Relaxed structures: Ru2NiAl3

Films of Ru2NiAl3 with (110) faces were cut to different thicknesses. Each has the bulk's composition, and bare surfaces. The in-plane lattice was held at the bulk's, and all atoms relaxed.

The (110) surface of Ru2NiAl3 (P4/mmm), 4.2 Å film, relaxed in r2SCAN:
12
Lattice="8.689 0 0 0 4.2078 0 0 0 15.0992" pbc="T T F"
Al 1.428 0 6.528
Al 7.261 0 6.528
Ru 2.852 2.104 6.486
Ru 5.837 2.104 6.486
Al 4.345 0 6.565
Ni 0 2.104 6.605
Ni 0 0 8.494
Al 4.345 2.104 8.534
Ru 2.852 0 8.613
Ru 5.837 0 8.613
Al 1.428 2.104 8.571
Al 7.261 2.104 8.571

The (110) surface of Ru2NiAl3 (P4/mmm), 4.2 Å film, relaxed in PBEsol:
12
Lattice="8.6813 0 0 0 4.1982 0 0 0 15.0992" pbc="T T F"
Al 1.433 0 6.481
Al 4.341 0 6.518
Al 7.248 0 6.481
Ru 2.86 2.099 6.51
Ru 5.821 2.099 6.51
Ni 0 2.099 6.648
Ni 0 0 8.452
Ru 2.86 0 8.589
Ru 5.821 0 8.589
Al 1.433 2.099 8.618
Al 4.341 2.099 8.581
Al 7.248 2.099 8.618

The (110) surface of Ru2NiAl3 (P4/mmm), 6.3 Å film, relaxed in r2SCAN:
18
Lattice="8.689 0 0 0 4.2078 0 0 0 17.1983" pbc="T T F"
Al 1.419 0 6.51
Al 4.345 0 6.526
Al 7.271 0 6.51
Ru 2.844 2.104 6.499
Ru 5.846 2.104 6.499
Ni 0 2.104 6.672
Ni 0 0 8.599
Ru 2.836 0 8.599
Ru 5.853 0 8.599
Al 1.464 2.104 8.599
Al 4.345 2.104 8.599
Al 7.225 2.104 8.599
Ni 0 2.104 10.527
Al 1.419 0 10.688
Al 4.345 0 10.672
Al 7.271 0 10.688
Ru 2.844 2.104 10.7
Ru 5.846 2.104 10.7

The (110) surface of Ru2NiAl3 (P4/mmm), 6.3 Å film, relaxed in PBEsol:
18
Lattice="8.6813 0 0 0 4.1982 0 0 0 17.1983" pbc="T T F"
Al 1.417 0 6.496
Al 4.341 0 6.511
Al 7.264 0 6.496
Ru 2.846 2.099 6.52
Ru 5.835 2.099 6.52
Ni 0 2.099 6.665
Ni 0 0 8.599
Ru 2.834 0 8.599
Ru 5.848 0 8.599
Al 1.448 2.099 8.599
Al 4.341 2.099 8.599
Al 7.234 2.099 8.599
Ni 0 2.099 10.533
Al 1.417 0 10.703
Al 4.341 0 10.688
Al 7.264 0 10.703
Ru 2.846 2.099 10.678
Ru 5.835 2.099 10.678

The (110) surface of Ru2NiAl3 (P4/mmm), 8.4 Å film, relaxed in r2SCAN:
24
Lattice="8.689 0 0 0 4.2078 0 0 0 19.2975" pbc="T T F"
Al 1.404 0 6.53
Al 4.345 0 6.532
Al 7.285 0 6.53
Ru 2.837 2.104 6.471
Ru 5.852 2.104 6.471
Ni 0 2.104 6.64
Ru 2.833 0 8.621
Ru 5.856 0 8.621
Al 1.451 2.104 8.569
Al 4.345 2.104 8.562
Al 7.239 2.104 8.569
Ni 0 0 8.686
Ni 0 2.104 10.612
Al 1.451 0 10.729
Al 4.345 0 10.736
Al 7.239 0 10.729
Ru 2.833 2.104 10.676
Ru 5.856 2.104 10.676
Ni 0 0 12.658
Ru 2.837 0 12.826
Ru 5.852 0 12.826
Al 1.404 2.104 12.767
Al 4.345 2.104 12.766
Al 7.285 2.104 12.767

The (110) surface of Ru2NiAl3 (P4/mmm), 8.4 Å film, relaxed in PBEsol:
24
Lattice="8.6813 0 0 0 4.1982 0 0 0 19.2975" pbc="T T F"
Al 1.402 0 6.503
Al 4.341 0 6.502
Al 7.28 0 6.503
Ru 2.844 2.099 6.513
Ru 5.837 2.099 6.513
Ni 0 2.099 6.645
Ru 2.831 0 8.617
Ru 5.851 0 8.617
Al 1.433 2.099 8.587
Al 4.341 2.099 8.59
Al 7.249 2.099 8.587
Ni 0 0 8.665
Ni 0 2.099 10.632
Al 1.433 0 10.711
Al 4.341 0 10.707
Al 7.249 0 10.711
Ru 2.831 2.099 10.681
Ru 5.851 2.099 10.681
Ni 0 0 12.652
Ru 2.844 0 12.785
Ru 5.837 0 12.785
Al 1.402 2.099 12.795
Al 4.341 2.099 12.795
Al 7.28 2.099 12.795
